Relaxed structures: Ni4CuIn

One point defect at a time was put into Ni4CuIn: Ni vacancy; In-on-Ni antisite; In vacancy. The perfect cell has 24 atoms. Its lattice was held, and the atoms relaxed.

A neutral Ni vacancy in Ni4CuIn (F-43m), 24-atom cell, spin-polarized, relaxed in r2SCAN (doubtful):
{"group": "R3m", "cell": {"a": 9.424, "c": 11.541}, "sites": [["Cu", "3a", 0, 0, 0.9985], ["Cu", "9b", 0.0071, 0.5036, 0.0013], ["In", "3a", 0, 0, 0.2498], ["In", "9b", 0.0017, 0.5009, 0.2502], ["Ni", "9b", 0.0819, 0.1638, 0.7866], ["Ni", "9b", 0.1657, 0.0828, 0.4637], ["Ni", "9b", 0.1671, 0.3341, 0.9585], ["Ni", "18c", 0.0006, 0.2512, 0.1242]]}

A neutral Ni vacancy in Ni4CuIn (F-43m), 24-atom cell, spin-polarized, relaxed in PBEsol (doubtful):
{"group": "R3m", "cell": {"a": 9.396, "c": 11.507}, "sites": [["Cu", "3a", 0, 0, 0.9989], ["Cu", "9b", 0.0071, 0.5036, 0.0014], ["In", "3a", 0, 0, 0.2515], ["In", "9b", 0.0002, 0.5001, 0.2496], ["Ni", "9b", 0.0821, 0.1642, 0.784], ["Ni", "9b", 0.166, 0.083, 0.4655], ["Ni", "9b", 0.1667, 0.3334, 0.9585], ["Ni", "18c", 0.0005, 0.2506, 0.1245]]}

A neutral In-on-Ni antisite in Ni4CuIn (F-43m), 24-atom cell, not the ground state, relaxed in r2SCAN (doubtful):
{"group": "R3m", "cell": {"a": 9.424, "c": 11.541}, "sites": [["Cu", "3a", 0, 0, 0.0043], ["Cu", "9b", 0.0148, 0.5074, 0.0002], ["In", "3a", 0, 0, 0.2465], ["In", "3a", 0, 0, 0.628], ["In", "9b", 0.1739, 0.3479, 0.5822], ["Ni", "9b", 0.0851, 0.1703, 0.7985], ["Ni", "9b", 0.169, 0.3381, 0.9584], ["Ni", "9b", 0.1695, 0.0848, 0.454], ["Ni", "18c", 0.001, 0.25, 0.1236]]}

A neutral In-on-Ni antisite in Ni4CuIn (F-43m), 24-atom cell, not the ground state, relaxed in PBEsol (doubtful):
{"group": "R3m", "cell": {"a": 9.396, "c": 11.507}, "sites": [["Cu", "3a", 0, 0, 0.0043], ["Cu", "9b", 0.0146, 0.5073, 0.0001], ["In", "3a", 0, 0, 0.2464], ["In", "3a", 0, 0, 0.6281], ["In", "9b", 0.1739, 0.3477, 0.5822], ["Ni", "9b", 0.085, 0.1701, 0.7987], ["Ni", "9b", 0.1693, 0.3386, 0.9583], ["Ni", "9b", 0.1693, 0.0847, 0.4542], ["Ni", "18c", 0.001, 0.2501, 0.1234]]}

A neutral In vacancy in Ni4CuIn (F-43m), 24-atom cell, not the ground state, relaxed in r2SCAN (doubtful):
{"group": "P-43m", "cell": {"a": 6.663}, "sites": [["Cu", "4e", 0.271, 0.271, 0.729], ["In", "3d", 0, 0, 0.5], ["Ni", "4e", 0.1247, 0.1247, 0.1247], ["Ni", "12i", 0.1251, 0.3756, 0.3756]]}

A neutral In vacancy in Ni4CuIn (F-43m), 24-atom cell, not the ground state, relaxed in PBEsol (doubtful):
{"group": "P-43m", "cell": {"a": 6.644}, "sites": [["Cu", "4e", 0.2687, 0.2687, 0.7313], ["In", "3d", 0, 0, 0.5], ["Ni", "4e", 0.1248, 0.1248, 0.1248], ["Ni", "12i", 0.1254, 0.3757, 0.3757]]}
